Relaxed structures: Ti3MoGe2

In Ti3MoGe2, a fraction x of the Mo atoms was replaced by Ta. Every composition used one cell of 12 atoms with 2 of these sites, and the atoms and the lattice relaxed.

Ti3MoGe2 (P2/m), relaxed in r2SCAN (our DFT code):
{"group": "P2/m", "cell": {"a": 4.218, "b": 3.498, "c": 6.639, "beta": 108.49}, "sites": [["Ge", "2n", 0.1543, 0.5, 0.3083], ["Mo", "1e", 0.5, 0.5, 0], ["Ti", "1a", 0, 0, 0], ["Ti", "2m", 0.3264, 0, 0.6527]]}

Ti3MoGe2 (P2/m), relaxed in PBEsol (our DFT code):
{"group": "P2/m", "cell": {"a": 4.187, "b": 3.466, "c": 6.59, "beta": 108.5}, "sites": [["Ge", "2n", 0.1549, 0.5, 0.3095], ["Mo", "1e", 0.5, 0.5, 0], ["Ti", "1a", 0, 0, 0], ["Ti", "2m", 0.3268, 0, 0.6538]]}

Ti3MoGe2 (P2/m), relaxed in N12 (VASP):
{"group": "P2/m", "cell": {"a": 4.164, "b": 3.471, "c": 6.58, "beta": 108.42}, "sites": [["Ge", "2n", 0.1551, 0.5, 0.3094], ["Mo", "1e", 0.5, 0.5, 0], ["Ti", "1a", 0, 0, 0], ["Ti", "2m", 0.3261, 0, 0.6528]]}

Ti3MoGe2 (P2/m), relaxed in HSE06 (our DFT code):
{"group": "P2/m", "cell": {"a": 4.224, "b": 3.493, "c": 6.58, "beta": 108.65}, "sites": [["Ge", "2n", 0.1548, 0.5, 0.3095], ["Mo", "1e", 0.5, 0.5, 0], ["Ti", "1a", 0, 0, 0], ["Ti", "2m", 0.3266, 0, 0.6527]]}

Ti3MoGe2 (P2/m), relaxed in HSE12s+SOC (our DFT code):
{"group": "P2/m", "cell": {"a": 4.201, "b": 3.505, "c": 6.576, "beta": 108.57}, "sites": [["Ge", "2n", 0.1546, 0.5, 0.309], ["Mo", "1e", 0.5, 0.5, 0], ["Ti", "1a", 0, 0, 0], ["Ti", "2m", 0.3263, 0, 0.6523]]}

Ti6TaMoGe4 (C2/m), relaxed in PBEsol (our DFT code):
{"group": "C2/m", "cell": {"a": 8.414, "b": 6.94, "c": 6.655, "beta": 108.38}, "sites": [["Ge", "4i", 0.1707, 0, 0.69], ["Ge", "4i", 0.1751, 0.5, 0.6923], ["Mo", "2b", 0, 0.5, 0], ["Ta", "2a", 0, 0, 0], ["Ti", "4e", 0.25, 0.25, 0], ["Ti", "8j", 0.0868, 0.254, 0.3483]]}

Ti6TaMoGe4 (C2/m), relaxed in N12 (VASP):
{"group": "C2/m", "cell": {"a": 8.366, "b": 6.947, "c": 6.643, "beta": 108.3}, "sites": [["Ge", "4i", 0.1704, 0, 0.6899], ["Ge", "4i", 0.1754, 0.5, 0.6923], ["Mo", "2b", 0, 0.5, 0], ["Ta", "2a", 0, 0, 0], ["Ti", "4e", 0.25, 0.25, 0], ["Ti", "8j", 0.087, 0.2542, 0.349]]}

Ti6TaMoGe4 (C2/m), relaxed in HSE06 (our DFT code):
{"group": "C2/m", "cell": {"a": 8.437, "b": 7.041, "c": 6.647, "beta": 108.31}, "sites": [["Ge", "4i", 0.168, 0, 0.6888], ["Ge", "4i", 0.1774, 0.5, 0.6933], ["Mo", "2b", 0, 0.5, 0], ["Ta", "2a", 0, 0, 0], ["Ti", "4e", 0.25, 0.25, 0], ["Ti", "8j", 0.0868, 0.2571, 0.3487]]}

Ti6TaMoGe4 (C2/m), relaxed in HSE12s+SOC (our DFT code):
{"group": "C2/m", "cell": {"a": 8.376, "b": 7.084, "c": 6.643, "beta": 108.15}, "sites": [["Ge", "4i", 0.1677, 0, 0.6891], ["Ge", "4i", 0.1781, 0.5, 0.6935], ["Mo", "2b", 0, 0.5, 0], ["Ta", "2a", 0, 0, 0], ["Ti", "4e", 0.25, 0.25, 0], ["Ti", "8j", 0.0867, 0.2574, 0.349]]}

Ti3TaGe2 (P2/m), relaxed in r2SCAN (our DFT code):
{"group": "P2/m", "cell": {"a": 4.166, "b": 3.564, "c": 6.797, "beta": 107.83}, "sites": [["Ge", "2n", 0.153, 0.5, 0.3056], ["Ta", "1e", 0.5, 0.5, 0], ["Ti", "1a", 0, 0, 0], ["Ti", "2m", 0.3248, 0, 0.6499]]}

Ti3TaGe2 (P2/m), relaxed in PBEsol (our DFT code):
{"group": "P2/m", "cell": {"a": 4.198, "b": 3.491, "c": 6.734, "beta": 108.15}, "sites": [["Ge", "2n", 0.1538, 0.5, 0.3073], ["Ta", "1e", 0.5, 0.5, 0], ["Ti", "1a", 0, 0, 0], ["Ti", "2m", 0.3247, 0, 0.6498]]}

Ti3TaGe2 (P2/m), relaxed in HSE12s+SOC (our DFT code):
{"group": "P2/m", "cell": {"a": 4.087, "b": 3.63, "c": 6.76, "beta": 107.58}, "sites": [["Ge", "2n", 0.1534, 0.5, 0.3067], ["Ta", "1e", 0.5, 0.5, 0], ["Ti", "1a", 0, 0, 0], ["Ti", "2m", 0.3254, 0, 0.6508]]}
